HfZr2PdNi3As4 (Pm)

The starting structure is a calculated one from the Open Quantum Materials Database.

How was it computed?
r2SCAN: meta-GGA DFT (VASP), gave the structure
HSE06: hybrid DFT (VASP), at the r2SCAN geometry
PBEsol: plane-wave DFT (VASP), relaxed for itself
SevenNet-l3i5: machine-learned potential, relaxed for itself

Computing times, on virtual CPUs of a shared Intel Xeon server
Method | k-points | One run
r2SCAN (VASP) | 5×8×4 | not given
PBEsol (VASP) | 5×8×4 | not given
rSCAN (VASP) | 5×8×4 | not given
HSE06 (VASP) | 6×8×4 | not given
SevenNet-l3i5 | n/a | under 1 s on 1 CPU
PBEsol+DMFT (w2dynamics) | 10×6×6 | 17 min on 16 CPUs
One run is the wall time to compute the 11-atom cell from scratch, at fixed geometry with those k-points, plus any analysis of its bands, orbitals and charges, which differs between methods. HSE06 (VASP) takes its exact exchange from every second k-point along each axis. DMFT's k-points and times are for primitive cells, which can have fewer atoms, and one run covers its bands and all the iterations of its loop.

The properties listed below are for a state with no moment on Ni. HSE06 tends to make a metal's bands too wide and its moments too large, so a GGA is often nearer to measurement. The density of states is a broadened average over interpolated bands, and can be 20% or more from the value at the Fermi level itself.

Where are the atoms?
The crystal is monoclinic (Pm). Its primitive cell in POSCAR format:
HfZr2PdNi3As4
1.0
6.5095 0 -0.0115
0 3.8393 0
-0.1574 0 7.2594
Ni As Zr Pd Hf
3 4 2 1 1
Direct
0.1084 0 0.636
0.8587 0.5 0.7495
0.3201 0.5 0.1382
0.7348 0 0.5967
0.2302 0 0.3187
0.7072 0.5 0.0439
0.232 0.5 0.8212
0.9411 0.5 0.3782
0.4498 0.5 0.5233
0.6176 0 0.2467
0.9993 0 0.9984

What is known of its stability?
At 0 K, SevenNet-l3i5 finds no imaginary vibration in a supercell of 44 atoms.

What does the calculation predict?
Method | Formation energy (eV/atom) | Volume per atom (Å³) | Bulk modulus (GPa) | Density of states within 0.4 eV of E_F (states/eV per atom)
r2SCAN | −0.864 | 16.49 | n/a | 0.31
HSE06 | n/a | n/a | n/a | 0.16
PBEsol | −0.843 | 16.14 | n/a | 0.36
SevenNet-l3i5 | −0.792 | 16.81 | 130 | n/a

It has no band gap in r2SCAN, and the states at the Fermi level are mainly Ni d and Zr d. It has none in HSE06 either. Dynamical mean-field theory (PBEsol+DMFT in w2dynamics; U = 8.5 eV and J = 0.93 eV on Ni d; U = 5.1 eV and J = 0.7 eV on Pd d; a static U of 2 eV on As p) describes the paramagnet at 600 K. Such results depend on U and J, and some true Mott insulators stay metals. The paramagnet is a Fermi liquid. It has a mass enhancement of 1.1 and no large unscreened d moment.